Relaxed structures: GaBNP

Sheets with different numbers of (100) layers were taken from layered GaBNP, stacked as in the bulk. Indices refer to the conventional cell of the ordered crystal (C2/m). Each sheet stands free in vacuum, and its atoms and in-plane lattice relaxed.

GaBNP (C2/m), relaxed in r2SCAN+D3(BJ) (our DFT code):
{"group": "C2/m", "cell": {"a": 13.118, "b": 3.235, "c": 5.62, "beta": 113.15}, "sites": [["B", "4i", 0.1307, 0.5, 0.728], ["Ga", "4i", 0.1059, 0, 0.3003], ["N", "4i", 0.1408, 0.5, 0.4904], ["P", "4i", 0.1051, 0, 0.8832]]}

GaBNP (C2/m), relaxed in rVV10 (our DFT code):
{"group": "C2/m", "cell": {"a": 13.377, "b": 3.269, "c": 5.697, "beta": 112.76}, "sites": [["B", "4i", 0.1306, 0.5, 0.7298], ["Ga", "4i", 0.1058, 0, 0.2997], ["N", "4i", 0.14, 0.5, 0.4935], ["P", "4i", 0.1043, 0, 0.8822]]}

GaBNP (C2/m), relaxed in r2SCAN+D3(BJ)-ATM (our DFT code):
{"group": "C2/m", "cell": {"a": 13.192, "b": 3.236, "c": 5.624, "beta": 113.0}, "sites": [["B", "4i", 0.13, 0.5, 0.7275], ["Ga", "4i", 0.1047, 0, 0.2998], ["N", "4i", 0.1396, 0.5, 0.4896], ["P", "4i", 0.105, 0, 0.8835]]}

GaBNP (C2/m), relaxed in HSE06+D3 (VASP):
{"group": "C2/m", "cell": {"a": 13.235, "b": 3.231, "c": 5.619, "beta": 112.71}, "sites": [["B", "4i", 0.1295, 0.5, 0.7284], ["Ga", "4i", 0.1033, 0, 0.3011], ["N", "4i", 0.1379, 0.5, 0.4895], ["P", "4i", 0.1053, 0, 0.8855]]}

A sheet of GaBNP (C2/m), 1 layer, relaxed in r2SCAN+D3(BJ) (our DFT code):
8
Lattice="5.6238 0 0 0 3.2322 0 0 0 16.453" pbc="T T F"
B 2.18 1.616 6.642
N 3.568 1.616 6.591
P 1.155 0 6.875
Ga 4.437 0 7.053
Ga 1.187 0 9.4
P 4.469 0 9.578
B 3.444 1.616 9.811
N 2.056 1.616 9.862

A sheet of GaBNP (C2/m), 1 layer, relaxed in rVV10 (our DFT code):
8
Lattice="5.6955 0 0 0 3.2661 0 0 0 16.453" pbc="T T F"
B 2.194 1.633 6.607
N 3.588 1.633 6.555
P 1.173 0 6.869
Ga 4.496 0 7.015
Ga 1.199 0 9.438
P 4.523 0 9.584
B 3.502 1.633 9.846
N 2.107 1.633 9.898

A sheet of GaBNP (C2/m), 1 layer, relaxed in r2SCAN+D3(BJ)-ATM (our DFT code):
8
Lattice="5.6241 0 0 0 3.2328 0 0 0 16.453" pbc="T T F"
B 2.181 1.616 6.643
N 3.569 1.616 6.592
P 1.155 0 6.875
Ga 4.438 0 7.053
Ga 1.186 0 9.4
P 4.469 0 9.578
B 3.444 1.616 9.81
N 2.055 1.616 9.861

A sheet of GaBNP (C2/m), 1 layer, relaxed in HSE06+D3 (VASP):
8
Lattice="5.6218 0 0 0 3.2311 0 0 0 16.453" pbc="T T F"
B 2.176 1.616 6.64
N 3.562 1.616 6.585
P 1.154 0 6.879
Ga 4.428 0 7.041
Ga 1.194 0 9.412
P 4.467 0 9.574
B 3.446 1.616 9.813
N 2.06 1.616 9.868

A sheet of GaBNP (C2/m), 2 layers, relaxed in r2SCAN+D3(BJ) (our DFT code):
16
Lattice="5.6227 0 0 0 3.2334 0 0 0 22.62" pbc="T T F"
N 3.559 1.617 6.606
B 2.172 1.617 6.685
P 1.154 0 6.949
Ga 4.432 0 7.062
Ga 1.148 0 9.494
P 4.429 0 9.579
N 2.027 1.617 9.934
B 3.415 1.617 9.852
N 1.043 0 12.686
B 5.278 0 12.768
P 4.263 1.617 13.041
Ga 1.921 1.617 13.126
Ga 4.26 1.617 15.558
P 1.916 1.617 15.671
B 0.898 0 15.935
N 5.133 0 16.014

A sheet of GaBNP (C2/m), 2 layers, relaxed in rVV10 (our DFT code):
16
Lattice="5.6967 0 0 0 3.2675 0 0 0 22.62" pbc="T T F"
N 3.574 1.634 6.514
B 2.179 1.634 6.591
P 1.164 0 6.879
Ga 4.487 0 6.965
Ga 1.157 0 9.47
P 4.482 0 9.53
B 3.47 1.634 9.826
N 2.075 1.634 9.909
N 1.036 0 12.711
B 5.337 0 12.794
P 4.325 1.634 13.09
Ga 1.953 1.634 13.15
P 1.946 1.634 15.741
Ga 4.32 1.634 15.655
B 0.931 0 16.029
N 5.233 0 16.106

A sheet of GaBNP (C2/m), 2 layers, relaxed in r2SCAN+D3(BJ)-ATM (our DFT code):
16
Lattice="5.6243 0 0 0 3.2341 0 0 0 22.62" pbc="T T F"
N 3.562 1.617 6.591
B 2.175 1.617 6.669
P 1.156 0 6.931
Ga 4.435 0 7.047
Ga 1.152 0 9.477
P 4.434 0 9.566
B 3.419 1.617 9.837
N 2.03 1.617 9.918
N 1.04 0 12.702
B 5.277 0 12.783
Ga 1.919 1.617 13.143
P 4.261 1.617 13.054
Ga 4.26 1.617 15.573
P 1.915 1.617 15.689
B 0.896 0 15.951
N 5.133 0 16.029

A sheet of GaBNP (C2/m), 2 layers, relaxed in HSE06+D3 (VASP):
16
Lattice="5.6209 0 0 0 3.2309 0 0 0 22.62" pbc="T T F"
B 2.168 1.615 6.642
N 3.554 1.615 6.568
P 1.152 0 6.904
Ga 4.424 0 7.018
Ga 1.169 0 9.453
P 4.443 0 9.547
B 3.429 1.615 9.814
N 2.043 1.615 9.889
N 1.026 0 12.731
B 5.261 0 12.806
P 4.247 1.615 13.073
Ga 1.899 1.615 13.167
Ga 4.266 1.615 15.603
P 1.917 1.615 15.716
B 0.901 0 15.978
N 5.136 0 16.052

A sheet of GaBNP (C2/m), 3 layers, relaxed in r2SCAN+D3(BJ) (our DFT code):
24
Lattice="5.6217 0 0 0 3.2338 0 0 0 28.7871" pbc="T T F"
B 2.179 1.617 6.75
N 3.566 1.617 6.667
P 1.161 0 7.017
Ga 4.439 0 7.123
Ga 1.152 0 9.564
P 4.432 0 9.639
B 3.42 1.617 9.916
N 2.031 1.617 10.003
N 1.035 0 12.704
B 5.269 0 12.815
Ga 1.921 1.617 13.13
P 4.262 1.617 13.116
P 1.877 1.617 15.671
Ga 4.218 1.617 15.658
B 0.869 0 15.972
N 5.104 0 16.083
N 4.108 1.617 18.785
B 2.719 1.617 18.871
P 1.707 0 19.148
Ga 4.987 0 19.223
Ga 1.7 0 21.664
P 4.977 0 21.77
B 3.96 1.617 22.037
N 2.572 1.617 22.12

A sheet of GaBNP (C2/m), 3 layers, relaxed in rVV10 (our DFT code):
24
Lattice="5.6966 0 0 0 3.2681 0 0 0 28.7871" pbc="T T F"
N 3.576 1.634 6.509
B 2.182 1.634 6.589
P 1.167 0 6.879
Ga 4.489 0 6.96
Ga 1.156 0 9.472
P 4.481 0 9.525
B 3.47 1.634 9.823
N 2.075 1.634 9.911
N 1.022 0 12.671
B 5.324 0 12.781
Ga 1.948 1.634 13.094
P 4.319 1.634 13.101
P 1.902 1.634 15.686
Ga 4.273 1.634 15.693
B 0.896 0 16.006
N 5.198 0 16.116
N 4.146 1.634 18.876
B 2.75 1.634 18.964
P 1.74 0 19.263
Ga 5.065 0 19.315
Ga 1.731 0 21.827
P 5.053 0 21.908
B 4.039 1.634 22.198
N 2.644 1.634 22.278

A sheet of GaBNP (C2/m), 3 layers, relaxed in r2SCAN+D3(BJ)-ATM (our DFT code):
24
Lattice="5.6251 0 0 0 3.235 0 0 0 28.7871" pbc="T T F"
N 3.568 1.617 6.639
B 2.18 1.617 6.719
P 1.162 0 6.983
Ga 4.441 0 7.094
Ga 1.156 0 9.531
P 4.438 0 9.612
B 3.424 1.617 9.885
N 2.035 1.617 9.97
N 1.034 0 12.706
B 5.271 0 12.813
Ga 1.919 1.617 13.132
P 4.263 1.617 13.111
P 1.88 1.617 15.676
Ga 4.223 1.617 15.655
B 0.871 0 15.974
N 5.109 0 16.081
N 4.107 1.617 18.817
B 2.719 1.617 18.902
P 1.705 0 19.175
Ga 4.987 0 19.256
Ga 1.702 0 21.693
P 4.981 0 21.804
N 2.575 1.617 22.148
B 3.962 1.617 22.068

A sheet of GaBNP (C2/m), 3 layers, relaxed in HSE06+D3 (VASP):
24
Lattice="5.6202 0 0 0 3.2312 0 0 0 28.7871" pbc="T T F"
N 3.554 1.616 6.621
B 2.169 1.616 6.698
P 1.153 0 6.964
Ga 4.424 0 7.069
Ga 1.167 0 9.513
P 4.44 0 9.596
N 2.043 1.616 9.947
B 3.429 1.616 9.868
N 1.019 0 12.717
B 5.254 0 12.813
Ga 1.899 1.616 13.139
P 4.246 1.616 13.103
Ga 4.238 1.616 15.648
P 1.891 1.616 15.685
B 0.884 0 15.974
N 5.118 0 16.07
N 4.095 1.616 18.84
B 2.709 1.616 18.919
P 1.697 0 19.191
Ga 4.97 0 19.274
Ga 1.714 0 21.718
P 4.984 0 21.824
B 3.969 1.616 22.089
N 2.583 1.616 22.166

A sheet of GaBNP (C2/m), 5 layers, relaxed in r2SCAN+D3(BJ) (our DFT code):
40
Lattice="5.6215 0 0 0 3.2341 0 0 0 41.1212" pbc="T T F"
N 3.576 1.617 6.803
B 2.188 1.617 6.886
P 1.171 0 7.154
Ga 4.448 0 7.259
Ga 1.161 0 9.701
P 4.441 0 9.776
N 2.041 1.617 10.14
B 3.429 1.617 10.052
N 1.043 0 12.835
B 5.277 0 12.949
Ga 1.929 1.617 13.258
P 4.271 1.617 13.253
P 1.881 1.617 15.8
Ga 4.222 1.617 15.798
B 0.876 0 16.104
N 5.11 0 16.22
N 4.105 1.617 18.866
B 2.718 1.617 18.984
P 1.713 0 19.29
Ga 4.994 0 19.286
Ga 1.662 0 21.835
P 4.942 0 21.831
B 3.938 1.617 22.137
N 2.55 1.617 22.256
N 1.546 0 24.901
B 0.158 0 25.018
Ga 2.434 1.617 25.323
P 4.774 1.617 25.321
P 2.385 1.617 27.868
Ga 4.726 1.617 27.863
B 1.379 0 28.172
N 5.613 0 28.286
N 4.615 1.617 30.981
B 3.227 1.617 31.069
P 2.214 0 31.346
Ga 5.495 0 31.42
Ga 2.207 0 33.863
P 5.485 0 33.968
B 4.467 1.617 34.235
N 3.08 1.617 34.318

A sheet of GaBNP (C2/m), 5 layers, relaxed in rVV10 (our DFT code):
40
Lattice="5.6965 0 0 0 3.2686 0 0 0 41.1212" pbc="T T F"
N 3.571 1.634 6.505
B 2.177 1.634 6.584
P 1.162 0 6.874
Ga 4.484 0 6.955
Ga 1.151 0 9.467
P 4.476 0 9.52
B 3.465 1.634 9.818
N 2.07 1.634 9.906
N 1.018 0 12.664
B 5.32 0 12.776
Ga 1.944 1.634 13.087
P 4.315 1.634 13.098
P 1.896 1.634 15.678
Ga 4.266 1.634 15.692
B 0.892 0 16
N 5.193 0 16.114
N 4.133 1.634 18.833
B 2.738 1.634 18.949
P 1.735 0 19.273
Ga 5.061 0 19.255
P 5.01 0 21.848
Ga 1.684 0 21.866
B 4.006 1.634 22.172
N 2.611 1.634 22.288
N 1.551 0 25.007
B 0.156 0 25.121
Ga 2.478 1.634 25.429
P 4.849 1.634 25.443
P 2.43 1.634 28.023
Ga 4.801 1.634 28.034
B 1.425 0 28.345
N 0.03 0 28.457
N 4.675 1.634 31.216
B 3.279 1.634 31.303
P 2.269 0 31.601
Ga 5.594 0 31.655
Ga 2.261 0 34.166
P 5.582 0 34.247
B 4.568 1.634 34.537
N 3.173 1.634 34.616

A sheet of GaBNP (C2/m), 5 layers, relaxed in r2SCAN+D3(BJ)-ATM (our DFT code):
40
Lattice="5.6259 0 0 0 3.2361 0 0 0 41.1212" pbc="T T F"
N 3.578 1.618 6.773
B 2.19 1.618 6.853
P 1.172 0 7.118
Ga 4.451 0 7.227
Ga 1.166 0 9.665
P 4.448 0 9.744
B 3.434 1.618 10.018
N 2.046 1.618 10.103
N 1.044 0 12.825
B 5.282 0 12.936
Ga 1.93 1.618 13.249
P 4.274 1.618 13.237
P 1.886 1.618 15.79
Ga 4.229 1.618 15.783
B 0.879 0 16.092
N 5.118 0 16.205
N 4.107 1.618 18.868
B 2.72 1.618 18.984
P 1.713 0 19.288
Ga 4.996 0 19.289
Ga 1.665 0 21.832
P 4.948 0 21.833
B 3.941 1.618 22.137
N 2.554 1.618 22.253
N 1.543 0 24.916
B 0.156 0 25.029
Ga 2.431 1.618 25.338
P 4.775 1.618 25.331
P 2.387 1.618 27.884
Ga 4.731 1.618 27.872
B 1.379 0 28.185
N 5.617 0 28.296
N 4.615 1.618 31.018
B 3.227 1.618 31.103
P 2.213 0 31.377
Ga 5.495 0 31.456
Ga 2.21 0 33.894
P 5.489 0 34.004
N 3.083 1.618 34.348
B 4.471 1.618 34.268

A sheet of GaBNP (C2/m), 5 layers, relaxed in HSE06+D3 (VASP):
40
Lattice="5.6206 0 0 0 3.2318 0 0 0 41.1212" pbc="T T F"
B 2.179 1.616 6.838
N 3.564 1.616 6.761
P 1.163 0 7.104
Ga 4.434 0 7.209
Ga 1.177 0 9.653
P 4.45 0 9.735
B 3.439 1.616 10.007
N 2.053 1.616 10.086
N 1.03 0 12.835
B 5.265 0 12.935
P 4.259 1.616 13.229
Ga 1.911 1.616 13.253
P 1.896 1.616 15.796
Ga 4.242 1.616 15.777
B 0.89 0 16.092
N 5.125 0 16.194
N 4.091 1.616 18.877
B 2.706 1.616 18.984
P 1.701 0 19.283
Ga 4.976 0 19.292
Ga 1.679 0 21.829
P 4.953 0 21.839
B 3.949 1.616 22.137
N 2.563 1.616 22.244
N 1.529 0 24.927
B 0.144 0 25.03
Ga 2.413 1.616 25.344
P 4.759 1.616 25.325
P 2.396 1.616 27.892
Ga 4.743 1.616 27.868
B 1.39 0 28.186
N 0.004 0 28.287
N 4.602 1.616 31.035
B 3.216 1.616 31.114
P 2.204 0 31.387
Ga 5.478 0 31.468
Ga 2.221 0 33.913
P 5.491 0 34.018
B 4.476 1.616 34.283
N 3.09 1.616 34.36
